Tetragonal VSnO4 from first principles

This crystal was derived from SnO2 (P42/mnm) by making a 2 + 2 superlattice of Sn and V (001) planes.

How was it computed?
Structure relaxed by r2SCAN in our DFT code. Also run on that structure: the hybrid HSE06 (our DFT code).

Computing times, on virtual CPUs of a shared AMD EPYC server
Method | k-points | One run
r2SCAN (our DFT code) | 5×5×4 | 73 s on 1 CPU
r2SCAN (GPAW) | 5×5×4 | not given
LAK (VASP) | 5×5×4 | not given
TASK (VASP) | 5×5×4 | not given
HSE06 (our DFT code) | 5×5×4 | 86 s on 4 CPUs
RPA@r2SCAN (VASP) | n/a | not given
One run is the wall time to compute the 12-atom cell from scratch, at fixed geometry with those k-points, plus any analysis of its bands, orbitals and charges, which differs between methods. The RPA's time for a cell covers about twenty starts of its program, on the primitive cell and several k-meshes, which count as one run.

Bulk VSnO4 (2 + 2 superlattice) was computed with parallel spins. At its relaxed geometry under PBEsol, the lower of two antiparallel starts ends within 15 meV per magnetic atom, so the true order is left open.

Where are the atoms?
The crystal is tetragonal (P-421m). Its primitive cell in JSON:
{"lattice_angstrom": [[4.5904, 0.0, 0.0], [0.0, 4.5904, 0.0], [0.0, 0.0, 6.2078]], "species": ["O", "O", "O", "O", "O", "O", "O", "O", "V", "V", "Sn", "Sn"], "fractional": [[0.7079, 0.7079, 0.0147], [0.689, 0.689, 0.491], [0.2921, 0.2921, 0.0147], [0.311, 0.311, 0.491], [0.7921, 0.2079, 0.2353], [0.811, 0.189, 0.759], [0.2079, 0.7921, 0.2353], [0.189, 0.811, 0.759], [0.0, 0.0, 0.9977], [0.5, 0.5, 0.2523], [0.0, 0.0, 0.4893], [0.5, 0.5, 0.7607]]}

What does the calculation predict?
Method | Band gap (eV) | Formation energy (eV/atom) | Spin moment per atom (μB) | Volume per atom (Å³)
r2SCAN | 0.79 | −2.216 | 0.17 | 10.90
HSE06 | 2.84 | n/a | 0.17 | n/a

In r2SCAN the valence edge is mainly V d; the conduction edge is mainly V d. Local-orbital AM05 in the program SIESTA disagrees on the band gap, giving 0.00 eV. PBEsol in our DFT code disagrees on the band gap, giving 0.00 eV. PBEsol+DMFT in the program w2dynamics has no result, as its Monte Carlo chains stayed in different states.

What is known of its stability?
At 0 K, PBEsol in our DFT code finds no imaginary vibration at the zone centre. The RPA's numerical error is about 5 meV per atom in a crystal with a clear gap and 15 in one without (40 in a magnetic metal), or at times three times that, so it doesn't resolve smaller differences. In RPA@r2SCAN (VASP), at the r2SCAN geometry, this crystal's formation energy from the elements is −2.145 eV/atom.